Mn6IrNiN2 (P4/mmm)

The starting structure is that of Mn3IrN (Pm-3m), with half of the Ir replaced by Ni in one ordered arrangement.

How was it computed?
Our DFT code relaxed the cell in LDA, with our DFT code's soft PAW datasets, plane waves to 420 eV, Gaussian smearing of 0.1 eV. A copy was also relaxed with the machine-learned potential MACE-MPA-0, r2SCAN (our DFT code) and PBEsol (VASP).

Computing times, on virtual CPUs of a shared Intel Xeon (Granite Rapids) server
Method | k-points | One run
LDA (our DFT code) | 9×9×5 | 57 s on 1 CPU
PBEsol (VASP) | 9×9×5 | not given
r2SCAN (our DFT code) | 9×9×5 | 65 s on 1 CPU
MACE-MPA-0 | n/a | under 1 s on 1 CPU
One run is the wall time to compute the 10-atom cell from scratch, at fixed geometry with those k-points, plus any analysis of its bands, orbitals and charges, which differs between methods.

The density of states is a broadened average over interpolated bands, and can be 20% or more from the value at the Fermi level itself. The properties listed below are for a state with no moment on Mn or Ni. The formation energy's elemental references include antiferromagnetic fcc Mn.

Where are the atoms?
The crystal is tetragonal (P4/mmm). Its primitive cell in POSCAR format:
Mn6IrNiN2
1.0
3.6566 0 0
0 3.6566 0
0 0 7.304
N Mn Ni Ir
2 6 1 1
Direct
0.5 0.5 0.2459
0.5 0.5 0.7541
0.5 0.5 0
0.5 0 0.2511
0 0.5 0.2511
0.5 0.5 0.5
0.5 0 0.7489
0 0.5 0.7489
0 0 0
0 0 0.5

What does the calculation predict?
Property | LDA | MACE-MPA-0 | r2SCAN | PBEsol
Formation energy (eV/atom) | −0.336 | −0.256 | 0.125 | −0.241
Volume per atom (Å³) | 9.77 | 10.94 | 10.12 | 10.06
Bulk modulus (GPa) | 338 | 118 | n/a | n/a
Density of states at E_F (states/eV per atom) | 1.15 | n/a | 1.18 | 1.23
Shear modulus (GPa) | 187 | 98 | n/a | n/a
Highest phonon at Γ (cm⁻¹) | 781 | 622 | 745 | n/a

It has no band gap in LDA, and the states at the Fermi level are mainly Mn d.

What is known of its stability?
At 0 K, LDA finds it unstable, with imaginary vibration at the zone centre (down to 93i cm⁻¹).